Relaxed structures: CaGe2O5

The amount of As in CaGe2O5 was varied, by putting it in place of one Ge atom (6-fold site) in cells of 32 and 16 atoms. In each cell the atoms and the lattice relaxed.

As substituting for Ge (6-fold site) in CaGe2O5 (C2/c), 12.5% As, relaxed in r2SCAN:
{"group": "P-1", "cell": {"a": 6.565, "b": 7.649, "c": 7.894, "alpha": 69.37, "beta": 86.94, "gamma": 84.9}, "sites": [["As", "1d", 0.5, 0, 0], ["Ca", "2i", 0.1426, 0.0371, 0.6936], ["Ca", "2i", 0.3529, 0.4672, 0.8063], ["Ge", "1g", 0, 0.5, 0.5], ["Ge", "2i", 0.1202, 0.6937, 0.0636], ["Ge", "2i", 0.249, 0.253, 0.2524], ["Ge", "2i", 0.3745, 0.8047, 0.4392], ["O", "2i", 0.0245, 0.7063, 0.8538], ["O", "2i", 0.0494, 0.3384, 0.7506], ["O", "2i", 0.1282, 0.3043, 0.4436], ["O", "2i", 0.1908, 0.9969, 0.3883], ["O", "2i", 0.2229, 0.9125, 0.0065], ["O", "2i", 0.2643, 0.5908, 0.4956], ["O", "2i", 0.3105, 0.5074, 0.1139], ["O", "2i", 0.3685, 0.2009, 0.0586], ["O", "2i", 0.4496, 0.1689, 0.7419], ["O", "2i", 0.4759, 0.7888, 0.6475]]}

As substituting for Ge (6-fold site) in CaGe2O5 (C2/c), 12.5% As, relaxed in PBEsol:
{"group": "P-1", "cell": {"a": 6.557, "b": 7.646, "c": 7.908, "alpha": 69.38, "beta": 87.11, "gamma": 84.89}, "sites": [["As", "1d", 0.5, 0, 0], ["Ca", "2i", 0.1451, 0.0356, 0.6928], ["Ca", "2i", 0.351, 0.4685, 0.8068], ["Ge", "1g", 0, 0.5, 0.5], ["Ge", "2i", 0.1202, 0.694, 0.0637], ["Ge", "2i", 0.2489, 0.2529, 0.2523], ["Ge", "2i", 0.3746, 0.8046, 0.4389], ["O", "2i", 0.0272, 0.7042, 0.8524], ["O", "2i", 0.0505, 0.3366, 0.7506], ["O", "2i", 0.129, 0.3019, 0.4457], ["O", "2i", 0.1878, 0.9965, 0.3876], ["O", "2i", 0.222, 0.915, 0.0041], ["O", "2i", 0.2667, 0.5881, 0.4979], ["O", "2i", 0.3132, 0.5075, 0.1145], ["O", "2i", 0.3676, 0.2026, 0.0566], ["O", "2i", 0.4491, 0.1694, 0.7429], ["O", "2i", 0.4735, 0.7915, 0.6487]]}

As substituting for Ge (6-fold site) in CaGe2O5 (C2/c), 25% As, relaxed in r2SCAN:
16
Lattice="3.1946 -4.3812 0.0832 3.3727 4.5155 -0.0955 -2.728 -0.1854 6.4185" pbc="T T T"
Ge 0 0 0
O 1.837 -0.631 0.355
O 3.693 -2.656 0.824
Ca 2.764 1.542 1.41
O 2.756 3.829 1.477
Ge 2.545 -1.611 1.657
O 3.356 -0.397 2.636
O 1.501 -2.579 2.69
As -1.364 -0.093 3.209
O 2.338 2.528 3.716
O 0.483 0.346 3.77
Ge 1.295 1.56 4.749
O 1.083 -3.88 4.93
Ca 1.075 -1.593 4.996
O 0.146 2.605 5.582
O 2.002 0.58 6.051

As substituting for Ge (6-fold site) in CaGe2O5 (C2/c), 25% As, relaxed in PBEsol:
16
Lattice="3.1849 -4.3798 0.0851 3.372 4.5209 -0.1018 -2.728 -0.1939 6.427" pbc="T T T"
Ge 0 0 0
O 1.847 -0.635 0.329
O 3.704 -2.655 0.828
Ca 2.772 1.542 1.397
O 2.766 3.816 1.476
Ge 2.537 -1.612 1.658
O 3.341 -0.378 2.634
O 1.49 -2.581 2.703
As -1.364 -0.097 3.213
O 2.339 2.529 3.707
O 0.488 0.325 3.776
Ge 1.292 1.559 4.752
O 1.063 -3.869 4.934
Ca 1.057 -1.595 5.013
O 0.125 2.602 5.582
O 1.982 0.582 6.081
